Crystal record: WRhAl2 (Fm-3m)

WRhAl2 was derived from LiRhAl2 (Fm-3m) by replacing Li by W.

Method
We optimised the atoms and lattice with plane-wave PBE in VASP, keeping the symmetry. For comparison we relaxed it with the machine-learned potential PET-MAD-S 1.6.

Computing times, on virtual CPUs of a shared server
Method | k-points | One run
PBE (VASP) | 11×11×11 | not given
SCAN (GPAW) | 11×11×11 | 2.3 min on 2 CPUs
PET-MAD-S 1.6 | n/a | under 1 s on 1 CPU
One run is the wall time to compute the 4-atom cell from scratch, at fixed geometry with those k-points, plus any analysis of its bands, orbitals and charges, which differs between methods.

A machine-learned potential finds that this structure, once disturbed, distorts and gains at least 22 meV per atom. The plasma energy is the unscreened one, from the bands' slopes on the Fermi surface, which was sampled on a fine grid of its own, and not on the k-mesh. It is not the plasmon's energy, which is shifted by transitions between bands. Among metals that have been measured, Drude fits to optical data mostly come within 10% of such values for simple and noble metals. They are up to about 40% lower for transition metals and their compounds, and lower still for strongly correlated ones. Spin-orbit coupling can matter with W: in tests on metals with 5d elements, it lowered the plasma energy by 5% typically and 17% at most. The product ρλ of resistivity and mean free path follows from the Fermi surface alone, which was sampled on a fine grid of its own, and not on the k-mesh. It assumes one mean free path λ for all electrons, and gives neither ρ nor λ by itself. The smaller it is, the less resistivity a thin film's or wire's surfaces add. As a guide to real films it is rough: among metals that have been measured, fits to resistivity against thickness match it for some, and are larger for most, at times tenfold. Spin-orbit coupling can matter with W: in tests on W and Pt, it raised ρλ by 10 to 25%.

Structure
Cubic, Fm-3m (No. 225), with a = 6.153 Å
W 4a (0, 0, 0)
Al 8c (1/4, 1/4, 1/4)
Rh 4b (0, 0, 1/2)

Stability
At 0 K, PBE finds it unstable against strain.

Properties
Property | PBE | PET-MAD-S 1.6
Formation energy (eV/atom) | −0.184 | −0.225
Volume per atom (Å³) | 14.56 | 14.23
Drude plasma energy (mean over directions), in eV | 5.48 | n/a
Resistivity times mean free path, ρλ (mean over directions), in 10⁻¹⁶ Ω m² | 5.74 | n/a

It has no band gap in PBE, and the states at the Fermi level are mainly W d and Rh d.